Relaxed structures: MgSn2Zn3O6

In MgSn2Zn3O6, every Mg atom was replaced by Ca or Cu. Each began in the structure of MgSn2Zn3O6, and the atoms and the lattice relaxed within its symmetry.

MgSn2Zn3O6 (P4mm), unstable to distortion according to a learned potential, relaxed in r2SCAN+D3(BJ) (VASP):
{"group": "P4mm", "cell": {"a": 3.886, "c": 12.274}, "sites": [["Mg", "1b", 0.5, 0.5, 0.2947], ["O", "2c", 0, 0.5, 0.3316], ["O", "2c", 0, 0.5, 0.6934], ["O", "2c", 0, 0.5, 0.9553], ["Sn", "1a", 0, 0, 0.043], ["Sn", "1a", 0, 0, 0.4186], ["Zn", "1a", 0, 0, 0.714], ["Zn", "1b", 0.5, 0.5, 0.6599], ["Zn", "1b", 0.5, 0.5, 0.909]]}

MgSn2Zn3O6 (P4mm), unstable to distortion according to a learned potential, relaxed in rev-vdW-DF2 (VASP):
{"group": "P4mm", "cell": {"a": 3.925, "c": 12.456}, "sites": [["Mg", "1b", 0.5, 0.5, 0.2954], ["O", "2c", 0, 0.5, 0.3302], ["O", "2c", 0, 0.5, 0.6916], ["O", "2c", 0, 0.5, 0.9562], ["Sn", "1a", 0, 0, 0.0445], ["Sn", "1a", 0, 0, 0.418], ["Zn", "1a", 0, 0, 0.7168], ["Zn", "1b", 0.5, 0.5, 0.6585], ["Zn", "1b", 0.5, 0.5, 0.911]]}

MgSn2Zn3O6 (P4mm), unstable to distortion according to a learned potential, relaxed in LDA (SIESTA):
{"group": "P4mm", "cell": {"a": 3.845, "c": 11.558}, "sites": [["Mg", "1b", 0.5, 0.5, 0.2868], ["O", "2c", 0, 0.5, 0.3304], ["O", "2c", 0, 0.5, 0.6943], ["O", "2c", 0, 0.5, 0.9536], ["Sn", "1a", 0, 0, 0.0506], ["Sn", "1a", 0, 0, 0.426], ["Zn", "1a", 0, 0, 0.7281], ["Zn", "1b", 0.5, 0.5, 0.6512], ["Zn", "1b", 0.5, 0.5, 0.9007]]}

CaSn2Zn3O6 (P4mm), unstable to distortion according to a learned potential, relaxed in rev-vdW-DF2 (VASP):
{"group": "P4mm", "cell": {"a": 3.936, "c": 12.558}, "sites": [["Ca", "1b", 0.5, 0.5, 0.2647], ["O", "2c", 0, 0.5, 0.3466], ["O", "2c", 0, 0.5, 0.6899], ["O", "2c", 0, 0.5, 0.9669], ["Sn", "1a", 0, 0, 0.0475], ["Sn", "1a", 0, 0, 0.425], ["Zn", "1a", 0, 0, 0.6404], ["Zn", "1b", 0.5, 0.5, 0.7024], ["Zn", "1b", 0.5, 0.5, 0.9132]]}

CuSn2Zn3O6 (P4mm), unstable to distortion according to a learned potential, relaxed in r2SCAN+D3(BJ) (VASP):
{"group": "P4mm", "cell": {"a": 3.869, "c": 11.971}, "sites": [["Cu", "1b", 0.5, 0.5, 0.2948], ["O", "2c", 0, 0.5, 0.3224], ["O", "2c", 0, 0.5, 0.6904], ["O", "2c", 0, 0.5, 0.9606], ["Sn", "1a", 0, 0, 0.0543], ["Sn", "1a", 0, 0, 0.4142], ["Zn", "1a", 0, 0, 0.7177], ["Zn", "1b", 0.5, 0.5, 0.654], ["Zn", "1b", 0.5, 0.5, 0.9182]]}

CuSn2Zn3O6 (P4mm), unstable to distortion according to a learned potential, relaxed in rev-vdW-DF2 (VASP):
{"group": "P4mm", "cell": {"a": 3.904, "c": 12.061}, "sites": [["Cu", "1b", 0.5, 0.5, 0.2914], ["O", "2c", 0, 0.5, 0.3191], ["O", "2c", 0, 0.5, 0.6891], ["O", "2c", 0, 0.5, 0.9629], ["Sn", "1a", 0, 0, 0.058], ["Sn", "1a", 0, 0, 0.4128], ["Zn", "1a", 0, 0, 0.7218], ["Zn", "1b", 0.5, 0.5, 0.6531], ["Zn", "1b", 0.5, 0.5, 0.9207]]}

CuSn2Zn3O6 (P4mm), unstable to distortion according to a learned potential, relaxed in LDA (SIESTA):
{"group": "P4mm", "cell": {"a": 3.832, "c": 10.978}, "sites": [["Cu", "1b", 0.5, 0.5, 0.2847], ["O", "2c", 0, 0.5, 0.3146], ["O", "2c", 0, 0.5, 0.6899], ["O", "2c", 0, 0.5, 0.9626], ["Sn", "1a", 0, 0, 0.0686], ["Sn", "1a", 0, 0, 0.4204], ["Zn", "1a", 0, 0, 0.7342], ["Zn", "1b", 0.5, 0.5, 0.6455], ["Zn", "1b", 0.5, 0.5, 0.9123]]}
